Relaxed structures: YSc2InN4

In YSc2InN4, a fraction x of the In atoms was replaced by Al. Every composition used one cell of 16 atoms with 2 of these sites, and the atoms and the lattice relaxed.

Y2Sc4AlInN8 (P-1), relaxed in LDA (SIESTA):
{"group": "P-1", "cell": {"a": 5.541, "b": 6.4, "c": 6.403, "alpha": 119.81, "beta": 90.61, "gamma": 106.2}, "sites": [["Al", "1g", 0, 0.5, 0.5], ["In", "1a", 0, 0, 0], ["N", "2i", 0.248, 0.2723, 0.3843], ["N", "2i", 0.2566, 0.7445, 0.8573], ["N", "2i", 0.2592, 0.7486, 0.3845], ["N", "2i", 0.2743, 0.2566, 0.8756], ["Sc", "2i", 0.496, 0.9962, 0.7502], ["Sc", "2i", 0.4999, 0.4988, 0.2545], ["Y", "1b", 0, 0, 0.5], ["Y", "1c", 0, 0.5, 0]]}

YSc2AlN4 (C2/m), relaxed in LDA (SIESTA):
{"group": "C2/m", "cell": {"a": 10.449, "b": 3.15, "c": 5.493, "beta": 99.43}, "sites": [["Al", "2b", 0, 0.5, 0], ["N", "4i", 0.1199, 0, 0.893], ["N", "4i", 0.1316, 0.5, 0.3615], ["Sc", "4i", 0.2495, 0, 0.2426], ["Y", "2c", 0, 0, 0.5]]}
